Relaxed structures from a DFT study of Si (Fd-3m) with Al on 1.56% of the Si sites (7.7×10²⁰ cm⁻³); periodic array of neutral dopants, at the undoped r2SCAN lattice

They can include metastable forms, forms that only their symmetry keeps from distorting, and reference structures, such as a clean host or a free molecule. Many lattices were held, and may come from another functional.

A doped cell (1 Al and 63 Si atoms), relaxed in r2SCAN on the undoped crystal's lattice:
64
Lattice="10.8887 0 0 0 10.8887 0 0 0 10.8887" pbc="T T T"
Si 0.674 0.695 0.688
Si 6.135 0.671 0.688
Si 3.393 3.414 0.688
Si 8.848 3.403 0.676
Si 0.685 6.128 0.676
Si 6.124 6.127 0.676
Si 3.416 8.841 0.687
Si 8.849 8.852 0.676
Si 4.763 2.042 2.034
Si 10.202 2.042 2.048
Si 2.046 4.774 2.048
Si 7.486 4.765 2.038
Si 4.763 7.481 2.048
Si 10.212 7.49 2.038
Si 2.045 10.212 2.034
Si 7.496 10.213 2.048
Si 3.404 0.683 3.401
Si 8.849 0.683 3.401
Si 0.685 3.403 3.402
Si 6.124 3.403 3.401
Si 3.405 6.127 3.401
Si 8.849 6.128 3.401
Si 0.685 8.852 3.4
Si 6.124 8.852 3.402
Si 2.045 2.042 4.768
Si 7.496 2.042 4.754
Si 4.763 4.774 4.754
Si 10.212 4.765 4.764
Si 2.046 7.481 4.754
Si 7.486 7.49 4.764
Si 4.764 10.213 4.768
Si 10.202 10.213 4.754
Si 0.673 0.671 6.114
Si 6.135 0.695 6.114
Si 3.416 3.414 6.114
Si 8.849 3.403 6.125
Si 0.685 6.127 6.125
Si 6.124 6.128 6.126
Si 3.393 8.841 6.114
Si 8.848 8.852 6.126
Si 4.8 2.078 7.45
Si 2.009 10.176 7.45
Si 10.215 2.042 7.486
Si 2.045 4.761 7.486
Si 7.496 4.774 7.487
Si 4.763 7.494 7.486
Si 10.202 7.481 7.487
Si 7.482 10.213 7.486
Al 3.404 0.683 8.845
Si 8.849 0.683 8.845
Si 6.135 3.414 8.834
Si 3.404 6.127 8.845
Si 8.849 6.127 8.845
Si 0.674 8.841 8.833
Si 0.673 3.414 8.857
Si 6.135 8.841 8.857
Si 7.482 2.042 10.204
Si 2.009 2.078 10.241
Si 4.763 4.761 10.204
Si 10.202 4.774 10.204
Si 2.045 7.494 10.205
Si 7.496 7.481 10.204
Si 4.8 10.176 10.241
Si 10.215 10.213 10.204
